Crystal record: Ba2C3 (Pnnm)

This crystal was built from Mg2C3 (Pnnm) by replacing Mg by Ba.

The geometry is from r2SCAN (our DFT code, 500 eV cutoff) under symmetry constraints. Single-point runs followed with the hybrid HSE06 (our DFT code) and the hybrid DD-RSH-CAM+SOC (our DFT code). Values from PBEsol (our DFT code) follow a separate relaxation.

Computing times, on virtual CPUs of a shared AMD EPYC server
Method | k-points | One run
r2SCAN (our DFT code) | 5×4×7 | 58 s on 1 CPU
PBEsol (our DFT code) | 5×4×7 | 35 s on 1 CPU
GLLB-SC (GPAW) | 5×4×7 | not given
HSE06 (our DFT code) | 3×2×4 | 45 s on 1 CPU
DD-RSH-CAM+SOC (our DFT code) | 3×2×4 | 4.2 min on 2 CPUs
One run is the wall time to compute the 10-atom cell from scratch, at fixed geometry with those k-points, plus any analysis of its bands, orbitals and charges, which differs between methods. One run of DD-RSH-CAM+SOC (our DFT code) leaves out the run for its permittivity.

The formation energy's elemental references include diamond-cubic C. DD-RSH-CAM is a range-separated dielectric-dependent hybrid on PBE, with full exact exchange at short range and a share 1/ε∞ at long range. Its range is here the published mean, and isn't fitted. By the cell's electronic permittivity in r2SCAN, 1/ε∞ is 15.0%.

The crystal is orthorhombic (Pnnm). Its primitive cell in POSCAR format:
Ba2C3
1.0
6.7924 0 0
0 7.5398 0
0 0 4.5718
C Ba
6 4
Direct
0 0 0
0.5 0.5 0.5
0.1897 0.9571 0
0.8103 0.0429 0
0.6897 0.5429 0.5
0.3103 0.4571 0.5
0.4592 0.2552 0
0.5408 0.7448 0
0.9592 0.2448 0.5
0.0408 0.7552 0.5

Ba has 6 C at 2.87 to 2.95 Å.

At 0 K, r2SCAN finds no imaginary vibration at the zone centre. The machine-learned potential MACE-MPA-0+D3(BJ) relaxes the crystal into a higher symmetry, or very nearly so.

Property | Method and value
Band gap (eV) | r2SCAN gives 0.96, HSE06 gives 1.32, PBEsol gives 0.86, DD-RSH-CAM+SOC gives 1.53
Formation energy (eV/atom) | r2SCAN gives −0.213, PBEsol gives −0.017
Volume per atom (Å³) | r2SCAN gives 23.41, PBEsol gives 22.53
Bulk modulus (GPa) | PBEsol gives 52
Harmonic-mean electron mass (m_e) | r2SCAN gives 0.865, PBEsol gives 0.906
Harmonic-mean hole mass (m_e) | r2SCAN gives 0.99, PBEsol gives 1.00
Shear modulus (GPa) | PBEsol gives 16
Debye temperature from elasticity (K) | PBEsol gives 223
Highest TO phonon at Γ (cm⁻¹) | r2SCAN gives 1679, PBEsol gives 1676

In r2SCAN the gap is indirect; the valence edge is mainly C p. GLLB-SC in the program GPAW disagrees on the band gap, giving 2.04 eV.